Orthorhombic Zr3VN from first principles

This crystal was modelled from Zr3AlN (Cmcm) by replacing Al by V.

How was it computed?
Structure relaxed by PBE in the program Quantum ESPRESSO. Relaxed separately: the machine-learned potential PET-OMat-S.

Computing times, on virtual CPUs of a shared server
Method | k-points | One run
PBE (Quantum ESPRESSO) | 9×9×4 | 5.5 min on 16 CPUs
PET-OMat-S | n/a | under 1 s on 1 CPU
One run is the wall time to compute the 10-atom cell from scratch, at fixed geometry with those k-points, plus any analysis of its bands, orbitals and charges, which differs between methods.

The density of states is a broadened average over interpolated bands, and can be 20% or more from the value at the Fermi level itself. The spins were started parallel, and another order may lie lower.

Where are the atoms?
Orthorhombic, Cmcm (No. 63), with a = 3.303 Å, b = 11.868 Å, c = 8.834 Å
N 4a (0, 0, 0)
V 4c (0, 0.7395, 1/4)
Zr 4c (0, 0.0441, 1/4), 8f (0, 0.3699, 0.044)

What does the calculation predict?
Property | PBE | PET-OMat-S
Formation energy (eV/atom) | −0.639 | −0.655
Spin moment per atom (μB) | 0.45 | n/a
Volume per atom (Å³) | 17.32 | 17.14
Bulk modulus (GPa) | n/a | 121
Density of states at E_F (states/eV per atom) | 0.84 | n/a

It has no band gap in PBE, and the states at the Fermi level are mainly Zr d and V d.

What is known of its stability?
At 0 K, PET-OMat-S finds no imaginary vibration in a supercell of 80 atoms.